Relaxed structures: SiGe

Biaxial strain was applied to SiGe in the (0001) plane. Positive strain is tensile. Indices refer to the conventional cell of the ordered crystal (R-3m). On the cubic axes of the simpler crystal in which Si and Ge aren't told apart, (0001) is of the type {111}. The atoms and the rest of the lattice relaxed, so that the only stress is the imposed one.

SiGe (R-3m), -2% biaxial strain in the (0001) plane, relaxed in PBE (GPAW):
{"group": "R-3m", "cell": {"a": 3.887, "c": 19.612}, "sites": [["Ge", "6c", 0, 0, 0.1899], ["Si", "6c", 0, 0, 0.3136]]}

SiGe (R-3m), -1% biaxial strain in the (0001) plane, relaxed in PBE (GPAW):
{"group": "R-3m", "cell": {"a": 3.927, "c": 19.533}, "sites": [["Ge", "6c", 0, 0, 0.1895], ["Si", "6c", 0, 0, 0.3139]]}

SiGe (R-3m), +1% biaxial strain in the (0001) plane, relaxed in PBE (GPAW):
{"group": "R-3m", "cell": {"a": 4.006, "c": 19.388}, "sites": [["Ge", "6c", 0, 0, 0.1889], ["Si", "6c", 0, 0, 0.3144]]}

SiGe (R-3m), +2% biaxial strain in the (0001) plane, relaxed in PBE (GPAW):
{"group": "R-3m", "cell": {"a": 4.046, "c": 19.321}, "sites": [["Ge", "6c", 0, 0, 0.1886], ["Si", "6c", 0, 0, 0.3146]]}

SiGe (R-3m), +2% biaxial strain in the (0001) plane, other dimensions held, relaxed in PBE (GPAW):
{"group": "R-3m", "cell": {"a": 4.046, "c": 19.458}, "sites": [["Ge", "6c", 0, 0, 0.1887], ["Si", "6c", 0, 0, 0.3144]]}
